Relaxed structures: Na2MgC2O6

In Na2MgC2O6, one C atom in 8 was replaced by B, Si or Ga. All runs used one cell of 44 atoms, in which the atoms and the lattice relaxed.

B substituting for C in Na2MgC2O6 (R-3), 1 in 8, spin-polarized, relaxed in r2SCAN (VASP):
{"group": "R3", "cell": {"a": 9.879, "c": 16.191}, "sites": [["B", "3a", 0, 0, 0.0887], ["C", "3a", 0, 0, 0.9095], ["C", "9b", 0.0006, 0.5006, 0.091], ["C", "9b", 0.1663, 0.8328, 0.2433], ["Mg", "3a", 0, 0, 0.4999], ["Mg", "9b", 0.0024, 0.501, 0.5003], ["Na", "3a", 0, 0, 0.3031], ["Na", "3a", 0, 0, 0.696], ["Na", "9b", 0.0013, 0.5006, 0.3026], ["Na", "9b", 0.0014, 0.4994, 0.6967], ["O", "9b", 0.0209, 0.7953, 0.2452], ["O", "9b", 0.0217, 0.296, 0.244], ["O", "9b", 0.037, 0.8918, 0.9109], ["O", "9b", 0.0563, 0.6888, 0.4234], ["O", "9b", 0.0566, 0.1881, 0.4228], ["O", "9b", 0.1324, 0.4428, 0.4229], ["O", "9b", 0.1555, 0.0516, 0.0865], ["O", "9b", 0.1877, 0.1293, 0.578]]}

B substituting for C in Na2MgC2O6 (R-3), 1 in 8, spin-polarized, relaxed in PBEsol (VASP):
{"group": "R3", "cell": {"a": 9.938, "c": 16.264}, "sites": [["B", "3a", 0, 0, 0.087], ["C", "3a", 0, 0, 0.9088], ["C", "9b", 0.0025, 0.4969, 0.0915], ["C", "9b", 0.1657, 0.8317, 0.2433], ["Mg", "3a", 0, 0, 0.5006], ["Mg", "9b", 0.0004, 0.5019, 0.5], ["Na", "3a", 0, 0, 0.3013], ["Na", "3a", 0, 0, 0.6998], ["Na", "9b", 0.0089, 0.5053, 0.7012], ["Na", "9b", 0.1664, 0.3342, 0.632], ["O", "9b", 0.0203, 0.7925, 0.2465], ["O", "9b", 0.0229, 0.2949, 0.2417], ["O", "9b", 0.0416, 0.8958, 0.9102], ["O", "9b", 0.0519, 0.1866, 0.4235], ["O", "9b", 0.0618, 0.6948, 0.426], ["O", "9b", 0.1258, 0.4399, 0.4216], ["O", "9b", 0.1576, 0.0645, 0.0847], ["O", "9b", 0.1872, 0.1285, 0.5786]]}

Si substituting for C in Na2MgC2O6 (R-3), 1 in 8, relaxed in r2SCAN (VASP):
{"group": "R3", "cell": {"a": 9.947, "c": 16.199}, "sites": [["C", "3a", 0, 0, 0.4091], ["C", "9b", 0.0019, 0.5006, 0.4091], ["C", "9b", 0.1577, 0.8228, 0.9247], ["Mg", "3a", 0, 0, 0.0004], ["Mg", "9b", 0.007, 0.498, 0.9997], ["Na", "3a", 0, 0, 0.1967], ["Na", "3a", 0, 0, 0.8043], ["Na", "9b", 0.0011, 0.5002, 0.8035], ["Na", "9b", 0.1709, 0.3482, 0.5297], ["O", "9b", 0.0216, 0.2962, 0.747], ["O", "9b", 0.022, 0.8, 0.7409], ["O", "9b", 0.0349, 0.8911, 0.411], ["O", "9b", 0.049, 0.6792, 0.9209], ["O", "9b", 0.0686, 0.1902, 0.9223], ["O", "9b", 0.1439, 0.4442, 0.9271], ["O", "9b", 0.1707, 0.0329, 0.5868], ["O", "9b", 0.191, 0.1317, 0.0768], ["Si", "3a", 0, 0, 0.5907]]}

Si substituting for C in Na2MgC2O6 (R-3), 1 in 8, relaxed in PBEsol (VASP):
{"group": "R3", "cell": {"a": 9.996, "c": 16.271}, "sites": [["C", "3a", 0, 0, 0.9089], ["C", "9b", 0.0021, 0.5009, 0.9088], ["C", "9b", 0.1572, 0.8225, 0.4251], ["Mg", "3a", 0, 0, 0.5007], ["Mg", "9b", 0.0067, 0.4977, 0.4998], ["Na", "3a", 0, 0, 0.3021], ["Na", "3a", 0, 0, 0.6998], ["Na", "9b", 0.1665, 0.3338, 0.635], ["Na", "9b", 0.1716, 0.3496, 0.0319], ["O", "9b", 0.0219, 0.2956, 0.2469], ["O", "9b", 0.022, 0.7998, 0.2402], ["O", "9b", 0.0361, 0.8922, 0.9107], ["O", "9b", 0.0497, 0.6788, 0.421], ["O", "9b", 0.0701, 0.19, 0.4226], ["O", "9b", 0.143, 0.4427, 0.428], ["O", "9b", 0.1714, 0.0337, 0.0864], ["O", "9b", 0.1914, 0.1318, 0.5764], ["Si", "3a", 0, 0, 0.0903]]}

Ga substituting for C in Na2MgC2O6 (R-3), 1 in 8, spin-polarized, relaxed in r2SCAN (VASP):
{"group": "R3", "cell": {"a": 9.998, "c": 16.295}, "sites": [["C", "3a", 0, 0, 0.408], ["C", "9b", 0.0015, 0.5014, 0.4098], ["C", "9b", 0.1548, 0.8211, 0.9257], ["Ga", "3a", 0, 0, 0.5907], ["Mg", "3a", 0, 0, 0.0012], ["Mg", "9b", 0.0067, 0.4963, 0.0009], ["Na", "3a", 0, 0, 0.1949], ["Na", "3a", 0, 0, 0.8015], ["Na", "9b", 0.1671, 0.3355, 0.1353], ["Na", "9b", 0.1731, 0.3514, 0.5282], ["O", "9b", 0.0215, 0.7978, 0.742], ["O", "9b", 0.0237, 0.2962, 0.7483], ["O", "9b", 0.0361, 0.8926, 0.4097], ["O", "9b", 0.0478, 0.6783, 0.9219], ["O", "9b", 0.0706, 0.1904, 0.9227], ["O", "9b", 0.1482, 0.444, 0.9289], ["O", "9b", 0.1773, 0.4775, 0.251], ["O", "9b", 0.1907, 0.1319, 0.0767]]}

Ga substituting for C in Na2MgC2O6 (R-3), 1 in 8, spin-polarized, relaxed in PBEsol (VASP):
{"group": "R3", "cell": {"a": 10.049, "c": 16.388}, "sites": [["C", "3a", 0, 0, 0.4068], ["C", "9b", 0.0003, 0.5118, 0.5929], ["C", "9b", 0.0012, 0.5021, 0.4098], ["Ga", "3a", 0, 0, 0.5896], ["Mg", "3a", 0, 0, 0.0018], ["Mg", "9b", 0.0054, 0.4957, 0.0007], ["Na", "3a", 0, 0, 0.1977], ["Na", "3a", 0, 0, 0.7979], ["Na", "9b", 0.1685, 0.3385, 0.1337], ["Na", "9b", 0.1727, 0.3509, 0.5306], ["O", "9b", 0.0211, 0.7965, 0.7421], ["O", "9b", 0.0246, 0.2958, 0.748], ["O", "9b", 0.0378, 0.8942, 0.4085], ["O", "9b", 0.0489, 0.6792, 0.9225], ["O", "9b", 0.0707, 0.1899, 0.9235], ["O", "9b", 0.1465, 0.4424, 0.9293], ["O", "9b", 0.1794, 0.4776, 0.2503], ["O", "9b", 0.1908, 0.1324, 0.0767]]}
